ScHf3Pt2 (Pmc21)

The starting structure is a calculated one from the Alexandria database (agm005603768).

Structure relaxed by r2SCAN in our DFT code. Also run on that structure: the hybrid HSE06 (our DFT code). Relaxed separately: PBEsol (our DFT code) and the machine-learned potential PET-OMat-S.

Computing times, on virtual CPUs of a shared AMD EPYC server
Method | k-points | One run
r2SCAN (our DFT code) | 7×4×5 | 2.3 min on 2 CPUs
r2SCAN (VASP) | 7×4×5 | not given
PBEsol (our DFT code) | 7×4×5 | 2.1 min on 1 CPU
MS0 (VASP) | 7×4×5 | not given
r2SCAN+SOC (our DFT code) | 7×4×5 | 6.3 min on 6 CPUs
HSE06 (our DFT code) | 7×4×5 | 3.9 min on 12 CPUs
PET-OMat-S | n/a | under 1 s on 1 CPU
One run is the wall time to compute the 12-atom cell from scratch, at fixed geometry with those k-points, plus any analysis of its bands, orbitals and charges, which differs between methods.

HSE06 tends to make a metal's bands too wide and its moments too large, so a GGA is often nearer to measurement. The density of states is a broadened average over interpolated bands, and can be 20% or more from the value at the Fermi level itself.

Property | Method and value
Formation energy (eV/atom) | r2SCAN gives −0.930, PBEsol gives −0.831, PET-OMat-S gives −0.844
Volume per atom (Å³) | r2SCAN gives 20.23, PBEsol gives 19.79, PET-OMat-S gives 20.45
Bulk modulus (GPa) | PBEsol gives 141
Density of states within 0.4 eV of E_F (states/eV per atom) | r2SCAN gives 0.52, HSE06 gives 0.38, PBEsol gives 0.65
Shear modulus (GPa) | PBEsol gives 47
Debye temperature from elasticity (K) | PBEsol gives 231
Highest phonon at Γ (cm⁻¹) | PBEsol gives 240, PET-OMat-S gives 232

It has no band gap in r2SCAN. It has none in HSE06 either.

At 0 K, PBEsol finds no imaginary vibration at the zone centre, though PET-OMat-S finds a vibration that is very soft or unstable.

The crystal is orthorhombic (Pmc21). Its primitive cell in extended XYZ format, in Å:
12
Lattice="4.5785 0 0 0 8.085 0 0 0 6.5593" pbc="T T T"
Sc 0 0.55 0.001
Sc 0 7.535 3.281
Hf 0 2.678 4.229
Hf 0 5.407 0.95
Hf 2.289 1.339 2.164
Hf 2.289 6.746 5.443
Hf 2.289 3.465 6.419
Hf 2.289 4.62 3.139
Pt 0 2.768 1.578
Pt 0 5.317 4.857
Pt 2.289 1.303 4.817
Pt 2.289 6.782 1.537